Relaxed structures: NiB

Films of NiB with (001) faces were cut to different thicknesses. Each has the bulk's composition, and bare surfaces. The in-plane lattice was held at the bulk's, and all atoms relaxed.

The (001) surface of NiB (Cmcm), 4.5 Å film, relaxed in PBE (GPAW):
6
Lattice="3.9652 -0.0016 0 -1.0949 2.7373 0 0 0 15.9832" pbc="T T F"
Ni 0.987 0.395 6.602
B 2.94 1.176 6.561
B -0.026 1.577 7.992
Ni 1.878 2.339 7.992
Ni 0.987 0.395 9.381
B 2.94 1.176 9.422
